Relaxed structures: Cd3ZnS3Te

A uniaxial stress strained Cd3ZnS3Te along [11-20]. Positive strain is tensile. Indices refer to the conventional cell of the ordered crystal (P3m1). The atoms and the rest of the lattice relaxed, so that the only stress is the imposed one.

Cd3ZnS3Te (P3m1), relaxed in PBEsol (VASP):
{"group": "P3m1", "cell": {"a": 4.139, "c": 13.745}, "sites": [["Cd", "1b", "1/3", "2/3", 0.4818], ["Cd", "1c", "2/3", "1/3", 0.2369], ["Cd", "1c", "2/3", "1/3", 0.7814], ["S", "1b", "1/3", "2/3", 0.1767], ["S", "1c", "2/3", "1/3", 0.4206], ["S", "1c", "2/3", "1/3", 0.9635], ["Te", "1b", "1/3", "2/3", 0.6852], ["Zn", "1b", "1/3", "2/3", 0.0078]]}

Cd3ZnS3Te (P3m1), relaxed in N12 (VASP):
{"group": "P3m1", "cell": {"a": 4.145, "c": 13.744}, "sites": [["Cd", "1b", "1/3", "2/3", 0.4814], ["Cd", "1c", "2/3", "1/3", 0.2367], ["Cd", "1c", "2/3", "1/3", 0.7809], ["S", "1b", "1/3", "2/3", 0.1771], ["S", "1c", "2/3", "1/3", 0.4204], ["S", "1c", "2/3", "1/3", 0.9632], ["Te", "1b", "1/3", "2/3", 0.6854], ["Zn", "1b", "1/3", "2/3", 0.0089]]}

Cd3ZnS3Te (P3m1), -2% uniaxial strain along [11-20], relaxed in r2SCAN (VASP):
{"group": "Cm", "cell": {"a": 7.304, "b": 4.095, "c": 13.893, "beta": 90.11}, "sites": [["Cd", "2a", 0.1688, 0.5, 0.4828], ["Cd", "2a", 0.331, 0, 0.7813], ["Cd", "2a", 0.3337, 0, 0.2372], ["S", "2a", 0.1624, 0.5, 0.1759], ["S", "2a", 0.336, 0, 0.9632], ["S", "2a", 0.3393, 0, 0.4201], ["Te", "2a", 0.159, 0.5, 0.6851], ["Zn", "2a", 0.1697, 0.5, 0.0085]]}

Cd3ZnS3Te (P3m1), -2% uniaxial strain along [11-20], relaxed in PBEsol (VASP):
{"group": "Cm", "cell": {"a": 7.239, "b": 4.056, "c": 13.8, "beta": 90.13}, "sites": [["Cd", "2a", 0.1692, 0.5, 0.4825], ["Cd", "2a", 0.3317, 0, 0.782], ["Cd", "2a", 0.3335, 0, 0.2374], ["S", "2a", 0.1621, 0.5, 0.176], ["S", "2a", 0.336, 0, 0.9631], ["S", "2a", 0.3397, 0, 0.4202], ["Te", "2a", 0.1592, 0.5, 0.6847], ["Zn", "2a", 0.1686, 0.5, 0.008]]}

Cd3ZnS3Te (P3m1), -2% uniaxial strain along [11-20], relaxed in N12 (VASP):
{"group": "Cm", "cell": {"a": 7.248, "b": 4.062, "c": 13.797, "beta": 90.06}, "sites": [["Cd", "2a", 0.168, 0.5, 0.482], ["Cd", "2a", 0.332, 0, 0.7815], ["Cd", "2a", 0.3337, 0, 0.2372], ["S", "2a", 0.1627, 0.5, 0.1765], ["S", "2a", 0.3356, 0, 0.9628], ["S", "2a", 0.3385, 0, 0.42], ["Te", "2a", 0.1597, 0.5, 0.685], ["Zn", "2a", 0.1697, 0.5, 0.0091]]}

Cd3ZnS3Te (P3m1), -1% uniaxial strain along [11-20], relaxed in r2SCAN (VASP):
{"group": "Cm", "cell": {"a": 7.272, "b": 4.137, "c": 13.865, "beta": 90.04}, "sites": [["Cd", "2a", 0.1671, 0.5, 0.4824], ["Cd", "2a", 0.3319, 0, 0.781], ["Cd", "2a", 0.3335, 0, 0.2369], ["S", "2a", 0.1646, 0.5, 0.1762], ["S", "2a", 0.3355, 0, 0.9634], ["S", "2a", 0.3358, 0, 0.4203], ["Te", "2a", 0.1626, 0.5, 0.6853], ["Zn", "2a", 0.1692, 0.5, 0.0084]]}

Cd3ZnS3Te (P3m1), -1% uniaxial strain along [11-20], relaxed in PBEsol (VASP):
{"group": "Cm", "cell": {"a": 7.207, "b": 4.098, "c": 13.771, "beta": 90.05}, "sites": [["Cd", "2a", 0.1675, 0.5, 0.4821], ["Cd", "2a", 0.333, 0, 0.7817], ["Cd", "2a", 0.3333, 0, 0.2371], ["S", "2a", 0.1642, 0.5, 0.1764], ["S", "2a", 0.3348, 0, 0.9633], ["S", "2a", 0.3362, 0, 0.4204], ["Te", "2a", 0.1632, 0.5, 0.685], ["Zn", "2a", 0.1677, 0.5, 0.0079]]}

Cd3ZnS3Te (P3m1), -1% uniaxial strain along [11-20], relaxed in N12 (VASP):
{"group": "Cm", "cell": {"a": 7.217, "b": 4.104, "c": 13.769, "beta": 90.03}, "sites": [["Cd", "2a", 0.1669, 0.5, 0.4816], ["Cd", "2a", 0.333, 0, 0.7812], ["Cd", "2a", 0.3335, 0, 0.237], ["S", "2a", 0.1646, 0.5, 0.1769], ["S", "2a", 0.3347, 0, 0.963], ["S", "2a", 0.3356, 0, 0.4202], ["Te", "2a", 0.1632, 0.5, 0.6852], ["Zn", "2a", 0.1685, 0.5, 0.0089]]}

Cd3ZnS3Te (P3m1), +1% uniaxial strain along [11-20], relaxed in r2SCAN (VASP):
{"group": "Cm", "cell": {"a": 7.204, "b": 4.221, "c": 13.806, "beta": 90.05}, "sites": [["Cd", "2a", 0.165, 0.5, 0.7805], ["Cd", "2a", 0.1666, 0.5, 0.2363], ["Cd", "2a", 0.3341, 0, 0.4818], ["S", "2a", 0.1689, 0.5, 0.9638], ["S", "2a", 0.1694, 0.5, 0.4207], ["S", "2a", 0.331, 0, 0.1768], ["Te", "2a", 0.329, 0, 0.6858], ["Zn", "2a", 0.336, 0, 0.0082]]}

Cd3ZnS3Te (P3m1), +1% uniaxial strain along [11-20], relaxed in PBEsol (VASP):
{"group": "Cm", "cell": {"a": 7.131, "b": 4.18, "c": 13.717, "beta": 90.04}, "sites": [["Cd", "2a", 0.1664, 0.5, 0.2367], ["Cd", "2a", 0.1667, 0.5, 0.7812], ["Cd", "2a", 0.334, 0, 0.4815], ["S", "2a", 0.1682, 0.5, 0.9637], ["S", "2a", 0.1694, 0.5, 0.4208], ["S", "2a", 0.3307, 0, 0.177], ["Te", "2a", 0.3301, 0, 0.6854], ["Zn", "2a", 0.3344, 0, 0.0078]]}

Cd3ZnS3Te (P3m1), +1% uniaxial strain along [11-20], relaxed in N12 (VASP):
{"group": "Cm", "cell": {"a": 7.143, "b": 4.187, "c": 13.718, "beta": 90.04}, "sites": [["Cd", "2a", 0.166, 0.5, 0.7806], ["Cd", "2a", 0.1668, 0.5, 0.2366], ["Cd", "2a", 0.334, 0, 0.4812], ["S", "2a", 0.1681, 0.5, 0.9633], ["S", "2a", 0.1692, 0.5, 0.4206], ["S", "2a", 0.3313, 0, 0.1774], ["Te", "2a", 0.3295, 0, 0.6856], ["Zn", "2a", 0.3352, 0, 0.0088]]}

Cd3ZnS3Te (P3m1), +2% uniaxial strain along [11-20], relaxed in r2SCAN (VASP):
{"group": "Cm", "cell": {"a": 7.171, "b": 4.262, "c": 13.774, "beta": 90.14}, "sites": [["Cd", "2a", 0.1634, 0.5, 0.7802], ["Cd", "2a", 0.1669, 0.5, 0.236], ["Cd", "2a", 0.3364, 0, 0.4814], ["S", "2a", 0.1696, 0.5, 0.964], ["S", "2a", 0.1735, 0.5, 0.4209], ["S", "2a", 0.3289, 0, 0.1772], ["Te", "2a", 0.3245, 0, 0.6859], ["Zn", "2a", 0.3367, 0, 0.0083]]}

Cd3ZnS3Te (P3m1), +2% uniaxial strain along [11-20], relaxed in PBEsol (VASP):
{"group": "Cm", "cell": {"a": 7.098, "b": 4.222, "c": 13.686, "beta": 90.13}, "sites": [["Cd", "2a", 0.165, 0.5, 0.7809], ["Cd", "2a", 0.1666, 0.5, 0.2364], ["Cd", "2a", 0.3359, 0, 0.4811], ["S", "2a", 0.1696, 0.5, 0.9639], ["S", "2a", 0.1733, 0.5, 0.4211], ["S", "2a", 0.3285, 0, 0.1773], ["Te", "2a", 0.3255, 0, 0.6855], ["Zn", "2a", 0.3356, 0, 0.0078]]}

Cd3ZnS3Te (P3m1), +2% uniaxial strain along [11-20], relaxed in N12 (VASP):
{"group": "Cm", "cell": {"a": 7.112, "b": 4.228, "c": 13.688, "beta": 90.07}, "sites": [["Cd", "2a", 0.1655, 0.5, 0.7803], ["Cd", "2a", 0.1667, 0.5, 0.2363], ["Cd", "2a", 0.3347, 0, 0.4809], ["S", "2a", 0.1692, 0.5, 0.9634], ["S", "2a", 0.1719, 0.5, 0.4209], ["S", "2a", 0.3291, 0, 0.1776], ["Te", "2a", 0.3263, 0, 0.6858], ["Zn", "2a", 0.3366, 0, 0.0087]]}

Cd3ZnS3Te (P3m1), +2% uniaxial strain along [11-20], other dimensions held, relaxed in r2SCAN (VASP):
{"group": "Cm", "cell": {"a": 7.238, "b": 4.262, "c": 13.834, "beta": 90.0}, "sites": [["Cd", "2a", 0.1648, 0.5, 0.7799], ["Cd", "2a", 0.1667, 0.5, 0.236], ["Cd", "2a", 0.3338, 0, 0.4813], ["S", "2a", 0.1693, 0.5, 0.9637], ["S", "2a", 0.1699, 0.5, 0.4208], ["S", "2a", 0.3305, 0, 0.1773], ["Te", "2a", 0.328, 0, 0.6861], ["Zn", "2a", 0.3371, 0, 0.0088]]}

Cd3ZnS3Te (P3m1), +2% uniaxial strain along [11-20], other dimensions held, relaxed in PBEsol (VASP):
{"group": "Cm", "cell": {"a": 7.169, "b": 4.222, "c": 13.745, "beta": 90.0}, "sites": [["Cd", "2a", 0.1662, 0.5, 0.7805], ["Cd", "2a", 0.1664, 0.5, 0.2364], ["Cd", "2a", 0.3342, 0, 0.4811], ["S", "2a", 0.1687, 0.5, 0.9636], ["S", "2a", 0.1702, 0.5, 0.4211], ["S", "2a", 0.3301, 0, 0.1774], ["Te", "2a", 0.3289, 0, 0.6858], ["Zn", "2a", 0.3352, 0, 0.0081]]}

Cd3ZnS3Te (P3m1), +2% uniaxial strain along [11-20], other dimensions held, relaxed in N12 (VASP):
{"group": "Cm", "cell": {"a": 7.18, "b": 4.228, "c": 13.744, "beta": 90.0}, "sites": [["Cd", "2a", 0.1662, 0.5, 0.7801], ["Cd", "2a", 0.1665, 0.5, 0.2364], ["Cd", "2a", 0.3336, 0, 0.4809], ["S", "2a", 0.1684, 0.5, 0.9631], ["S", "2a", 0.1695, 0.5, 0.4209], ["S", "2a", 0.3305, 0, 0.1776], ["Te", "2a", 0.3289, 0, 0.6861], ["Zn", "2a", 0.3363, 0, 0.0089]]}
